Relaxed structures: Ga5As4Sb

Hydrostatic pressure was applied to Ga5As4Sb. The atoms and the lattice relaxed at each pressure.

Ga5As4Sb (R3m), relaxed in BEEF-vdW (VASP):
{"group": "R3m", "cell": {"a": 4.157, "c": 50.952}, "sites": [["As", "3a", 0, 0, 0.0507], ["As", "3a", 0, 0, 0.4492], ["As", "3a", 0, 0, 0.6523], ["As", "3a", 0, 0, 0.8477], ["Ga", "3a", 0, 0, 0.0015], ["Ga", "3a", 0, 0, 0.197], ["Ga", "3a", 0, 0, 0.3999], ["Ga", "3a", 0, 0, 0.6034], ["Ga", "3a", 0, 0, 0.7984], ["Sb", "3a", 0, 0, 0.2499]]}

Ga5As4Sb (R3m), at 1.5 GPa, relaxed in r2SCAN (our DFT code):
{"group": "R3m", "cell": {"a": 4.046, "c": 49.592}, "sites": [["As", "3a", 0, 0, 0.1524], ["As", "3a", 0, 0, 0.3476], ["As", "3a", 0, 0, 0.5508], ["As", "3a", 0, 0, 0.9492], ["Ga", "3a", 0, 0, 0.2016], ["Ga", "3a", 0, 0, 0.3965], ["Ga", "3a", 0, 0, 0.6], ["Ga", "3a", 0, 0, 0.8031], ["Ga", "3a", 0, 0, 0.9984], ["Sb", "3a", 0, 0, 0.7502]]}

Ga5As4Sb (R3m), at 1.5 GPa, relaxed in PBEsol (our DFT code):
{"group": "R3m", "cell": {"a": 4.037, "c": 49.507}, "sites": [["As", "3a", 0, 0, 0.0508], ["As", "3a", 0, 0, 0.4492], ["As", "3a", 0, 0, 0.6525], ["As", "3a", 0, 0, 0.8476], ["Ga", "3a", 0, 0, 0.0016], ["Ga", "3a", 0, 0, 0.1968], ["Ga", "3a", 0, 0, 0.4], ["Ga", "3a", 0, 0, 0.6035], ["Ga", "3a", 0, 0, 0.7984], ["Sb", "3a", 0, 0, 0.2497]]}

Ga5As4Sb (R3m), at 1.5 GPa, relaxed in HSE06 (our DFT code):
{"group": "R3m", "cell": {"a": 4.055, "c": 49.72}, "sites": [["As", "3a", 0, 0, 0.1523], ["As", "3a", 0, 0, 0.3476], ["As", "3a", 0, 0, 0.5508], ["As", "3a", 0, 0, 0.9492], ["Ga", "3a", 0, 0, 0.2016], ["Ga", "3a", 0, 0, 0.3966], ["Ga", "3a", 0, 0, 0.6], ["Ga", "3a", 0, 0, 0.8031], ["Ga", "3a", 0, 0, 0.9985], ["Sb", "3a", 0, 0, 0.7502]]}

Ga5As4Sb (R3m), at 3 GPa, relaxed in r2SCAN (our DFT code):
{"group": "R3m", "cell": {"a": 4.019, "c": 49.28}, "sites": [["As", "3a", 0, 0, 0.0508], ["As", "3a", 0, 0, 0.4492], ["As", "3a", 0, 0, 0.6525], ["As", "3a", 0, 0, 0.8476], ["Ga", "3a", 0, 0, 0.0016], ["Ga", "3a", 0, 0, 0.1968], ["Ga", "3a", 0, 0, 0.4], ["Ga", "3a", 0, 0, 0.6035], ["Ga", "3a", 0, 0, 0.7983], ["Sb", "3a", 0, 0, 0.2497]]}

Ga5As4Sb (R3m), at 3 GPa, relaxed in PBEsol (our DFT code):
{"group": "R3m", "cell": {"a": 4.01, "c": 49.175}, "sites": [["As", "3a", 0, 0, 0.1524], ["As", "3a", 0, 0, 0.3475], ["As", "3a", 0, 0, 0.5508], ["As", "3a", 0, 0, 0.9492], ["Ga", "3a", 0, 0, 0.2017], ["Ga", "3a", 0, 0, 0.3965], ["Ga", "3a", 0, 0, 0.6], ["Ga", "3a", 0, 0, 0.8032], ["Ga", "3a", 0, 0, 0.9984], ["Sb", "3a", 0, 0, 0.7504]]}

Ga5As4Sb (R3m), at 3 GPa, relaxed in HSE06 (our DFT code):
{"group": "R3m", "cell": {"a": 4.028, "c": 49.406}, "sites": [["As", "3a", 0, 0, 0.1523], ["As", "3a", 0, 0, 0.3476], ["As", "3a", 0, 0, 0.5508], ["As", "3a", 0, 0, 0.9492], ["Ga", "3a", 0, 0, 0.2016], ["Ga", "3a", 0, 0, 0.3966], ["Ga", "3a", 0, 0, 0.6], ["Ga", "3a", 0, 0, 0.8031], ["Ga", "3a", 0, 0, 0.9985], ["Sb", "3a", 0, 0, 0.7503]]}

Ga5As4Sb (R3m), at 6 GPa, relaxed in r2SCAN (our DFT code):
{"group": "R3m", "cell": {"a": 3.973, "c": 48.731}, "sites": [["As", "3a", 0, 0, 0.0509], ["As", "3a", 0, 0, 0.4492], ["As", "3a", 0, 0, 0.6525], ["As", "3a", 0, 0, 0.8476], ["Ga", "3a", 0, 0, 0.0016], ["Ga", "3a", 0, 0, 0.1968], ["Ga", "3a", 0, 0, 0.4], ["Ga", "3a", 0, 0, 0.6036], ["Ga", "3a", 0, 0, 0.7983], ["Sb", "3a", 0, 0, 0.2496]]}

Ga5As4Sb (R3m), at 6 GPa, relaxed in PBEsol (our DFT code):
{"group": "R3m", "cell": {"a": 3.962, "c": 48.601}, "sites": [["As", "3a", 0, 0, 0.0509], ["As", "3a", 0, 0, 0.4492], ["As", "3a", 0, 0, 0.6526], ["As", "3a", 0, 0, 0.8476], ["Ga", "3a", 0, 0, 0.0016], ["Ga", "3a", 0, 0, 0.1967], ["Ga", "3a", 0, 0, 0.4], ["Ga", "3a", 0, 0, 0.6036], ["Ga", "3a", 0, 0, 0.7983], ["Sb", "3a", 0, 0, 0.2495]]}

Ga5As4Sb (R3m), at 6 GPa, relaxed in BEEF-vdW (VASP):
{"group": "R3m", "cell": {"a": 4.032, "c": 49.459}, "sites": [["As", "3a", 0, 0, 0.1524], ["As", "3a", 0, 0, 0.3475], ["As", "3a", 0, 0, 0.5508], ["As", "3a", 0, 0, 0.9491], ["Ga", "3a", 0, 0, 0.2017], ["Ga", "3a", 0, 0, 0.3964], ["Ga", "3a", 0, 0, 0.6], ["Ga", "3a", 0, 0, 0.8032], ["Ga", "3a", 0, 0, 0.9984], ["Sb", "3a", 0, 0, 0.7504]]}

Ga5As4Sb (R3m), at 6 GPa, relaxed in HSE06 (our DFT code):
{"group": "R3m", "cell": {"a": 3.981, "c": 48.851}, "sites": [["As", "3a", 0, 0, 0.1524], ["As", "3a", 0, 0, 0.3475], ["As", "3a", 0, 0, 0.5508], ["As", "3a", 0, 0, 0.9491], ["Ga", "3a", 0, 0, 0.2017], ["Ga", "3a", 0, 0, 0.3965], ["Ga", "3a", 0, 0, 0.6], ["Ga", "3a", 0, 0, 0.8032], ["Ga", "3a", 0, 0, 0.9984], ["Sb", "3a", 0, 0, 0.7505]]}
